Relaxed structures: BaTiO3

Films of BaTiO3 with (001) faces were cut to different thicknesses. Each has the bulk's composition, and bare surfaces. Indices refer to the conventional cell of the ordered crystal (C2/c). The in-plane lattice was held at the bulk's, and all atoms relaxed.

The (001) surface of BaTiO3 (C2/c), 5.9 Å film, relaxed in HSE06:
20
Lattice="7.7527 -0.0034 0 -0.0975 7.7521 0 0 0 18.7271" pbc="T T F"
O 5.365 3.091 6.694
O 1.117 5.502 7.168
O 2.286 2.682 7.518
Ba 6.268 5.299 7.481
Ba 7.685 1.53 7.709
Ti 4.155 2.692 7.901
Ti 1.695 4.378 8.314
O 3.817 4.37 8.696
O 0.041 3.718 8.84
O 5.053 1.514 8.885
O 0.705 0.454 9.842
O 5.619 6.002 9.888
O 1.843 5.35 10.031
Ti 3.965 5.342 10.413
Ti 1.505 7.028 10.826
Ba 5.825 0.435 11.018
Ba 7.145 4.418 11.246
O 3.374 7.038 11.209
O 4.543 4.218 11.56
O 0.295 6.628 12.033

The (001) surface of BaTiO3 (C2/c), 5.9 Å film, relaxed in PBEsol:
20
Lattice="7.6673 0 0 -0.093 7.6668 0 0 0 18.7271" pbc="T T F"
O 5.343 3.039 6.701
O 1.078 5.478 7.17
O 2.244 2.642 7.499
Ba 6.18 5.259 7.495
Ba 7.555 1.51 7.693
Ti 4.111 2.641 7.903
Ti 1.671 4.332 8.307
O 3.79 4.323 8.693
O 0.011 3.677 8.834
O 5.019 1.449 8.878
O 0.676 0.5 9.849
O 5.591 5.938 9.893
O 1.812 5.292 10.035
Ti 3.931 5.283 10.42
Ti 1.491 6.974 10.824
Ba 5.808 0.438 11.034
Ba 7.089 4.356 11.232
O 3.358 6.973 11.228
O 4.524 4.138 11.557
O 0.259 6.576 12.027

The (001) surface of BaTiO3 (C2/c), 5.9 Å film, relaxed in r2SCAN:
20
Lattice="7.748 0.0301 0 -0.0639 7.7477 0 0 0 18.7271" pbc="T T F"
O 5.401 3.111 6.683
O 1.127 5.55 7.172
O 2.303 2.701 7.493
Ba 6.26 5.353 7.479
Ba 7.685 1.553 7.685
Ti 4.174 2.708 7.89
Ti 1.708 4.394 8.305
O 3.844 4.392 8.688
O 0.049 3.723 8.822
O 5.071 1.505 8.866
O 0.691 0.486 9.861
O 5.649 6.016 9.905
O 1.855 5.347 10.039
Ti 3.99 5.346 10.422
Ti 1.524 7.032 10.838
Ba 5.825 0.469 11.042
Ba 7.187 4.416 11.249
O 3.395 7.039 11.234
O 4.571 4.189 11.555
O 0.298 6.629 12.044

The (001) surface of BaTiO3 (C2/c), 5.9 Å film, relaxed in r2SCAN+D3(BJ)-ATM:
20
Lattice="7.7224 0.0276 0 -0.0661 7.7222 0 0 0 18.7271" pbc="T T F"
O 5.383 3.098 6.681
O 1.121 5.553 7.18
O 2.29 2.692 7.484
Ba 6.228 5.345 7.481
Ba 7.66 1.536 7.682
Ti 4.158 2.691 7.886
Ti 1.699 4.385 8.303
O 3.831 4.376 8.687
O 0.043 3.712 8.815
O 5.051 1.48 8.855
O 0.691 0.503 9.873
O 5.634 5.993 9.912
O 1.846 5.329 10.04
Ti 3.978 5.32 10.424
Ti 1.518 7.014 10.841
Ba 5.806 0.475 11.046
Ba 7.171 4.388 11.246
O 3.386 7.013 11.243
O 4.556 4.152 11.547
O 0.293 6.608 12.047

The (001) surface of BaTiO3 (C2/c), 8.9 Å film, relaxed in HSE06:
30
Lattice="7.7527 -0.0034 0 -0.0975 7.7521 0 0 0 21.6967" pbc="T T F"
O 0.483 5.879 6.856
O 5.28 3.243 7.039
Ba 7.405 1.636 7.409
O 2.383 3.205 7.471
Ti 1.323 4.783 7.896
Ba 5.805 5.506 7.926
Ti 4.079 2.427 7.998
O 4.874 0.801 8.136
O 7.677 3.869 8.546
O 1.829 5.752 9.418
O 0.435 0.729 9.72
O 4.206 3.101 9.722
O 5.533 5.451 10.544
Ti 1.466 7.279 10.485
Ba 5.602 0.314 10.848
Ba 0.894 3.399 10.848
O 2.987 0.31 11.153
Ti 4.766 4.018 11.212
O 5.982 2.904 11.977
O 0.556 6.707 11.974
O 3.235 4.363 12.279
O 1.379 2.435 13.15
O 6.001 7.344 13.561
Ti 7.636 6.568 13.699
Ba 3.039 0.583 13.771
Ti 2.273 3.845 13.8
O 0.682 4.886 14.225
Ba 6.902 2.133 14.288
O 0.782 0.031 14.658
O 3.379 3.018 14.841

The (001) surface of BaTiO3 (C2/c), 8.9 Å film, relaxed in PBEsol:
30
Lattice="7.6673 0 0 -0.093 7.6668 0 0 0 21.6967" pbc="T T F"
O 0.398 5.883 6.928
O 5.226 3.174 6.998
Ba 7.337 1.588 7.414
O 2.318 3.146 7.469
Ti 1.273 4.739 7.914
Ti 4.028 2.376 7.988
Ba 5.67 5.433 7.978
O 4.847 0.753 8.169
O 7.544 3.822 8.571
O 1.832 5.671 9.44
O 0.431 0.762 9.73
O 4.212 3.133 9.678
Ti 1.477 7.219 10.484
O 5.533 5.439 10.579
Ba 5.591 0.364 10.848
Ba 0.887 3.363 10.848
O 3 0.367 11.118
Ti 4.735 4 11.212
O 5.958 2.876 11.966
O 0.616 6.685 12.019
O 3.183 4.336 12.257
O 1.357 2.359 13.126
O 5.896 7.291 13.528
Ba 2.991 0.504 13.718
Ti 7.529 6.492 13.708
Ti 2.257 3.766 13.783
O 0.652 4.791 14.227
Ba 6.794 2.125 14.283
O 0.738 0.033 14.699
O 3.413 2.905 14.769

The (001) surface of BaTiO3 (C2/c), 8.9 Å film, relaxed in r2SCAN:
30
Lattice="7.748 0.0301 0 -0.0639 7.7477 0 0 0 21.6967" pbc="T T F"
O 0.451 5.949 6.885
O 5.278 3.25 7.024
Ba 7.434 1.654 7.393
O 2.364 3.209 7.471
Ti 1.304 4.807 7.895
Ba 5.743 5.553 7.934
Ti 4.075 2.434 7.996
O 4.875 0.795 8.141
O 7.651 3.923 8.548
O 1.874 5.748 9.416
O 0.447 0.757 9.718
O 4.226 3.131 9.72
Ti 1.512 7.287 10.479
O 5.564 5.493 10.557
Ba 5.635 0.373 10.848
Ba 0.919 3.412 10.848
O 3.008 0.334 11.14
Ti 4.787 4.053 11.217
O 6.018 2.938 11.978
O 0.598 6.716 11.977
O 3.243 4.396 12.28
O 1.412 2.402 13.148
O 6.002 7.366 13.556
Ti 7.65 6.586 13.701
Ba 3.065 0.515 13.762
Ti 2.309 3.814 13.802
O 0.699 4.855 14.226
Ba 6.894 2.188 14.304
O 0.768 0.021 14.673
O 3.462 2.975 14.811

The (001) surface of BaTiO3 (C2/c), 8.9 Å film, relaxed in r2SCAN+D3(BJ)-ATM:
30
Lattice="7.7224 0.0276 0 -0.0661 7.7222 0 0 0 21.6967" pbc="T T F"
O 0.435 5.956 6.899
O 5.247 3.237 7.034
Ba 7.417 1.648 7.4
O 2.335 3.192 7.476
Ti 1.287 4.802 7.898
Ba 5.697 5.549 7.939
Ti 4.047 2.42 8.005
O 4.847 0.782 8.15
O 7.61 3.924 8.558
O 1.885 5.731 9.412
O 0.453 0.764 9.722
O 4.196 3.119 9.73
Ti 1.513 7.264 10.479
O 5.545 5.483 10.552
Ba 5.626 0.38 10.848
Ba 0.925 3.411 10.848
O 3.008 0.333 11.144
Ti 4.771 4.046 11.218
O 6.007 2.934 11.975
O 0.594 6.678 11.967
O 3.234 4.399 12.284
O 1.423 2.379 13.139
O 5.971 7.328 13.547
Ti 7.618 6.548 13.691
Ba 3.071 0.486 13.758
Ti 2.312 3.79 13.799
O 0.689 4.818 14.22
Ba 6.872 2.186 14.297
O 0.765 0.008 14.663
O 3.476 2.952 14.798
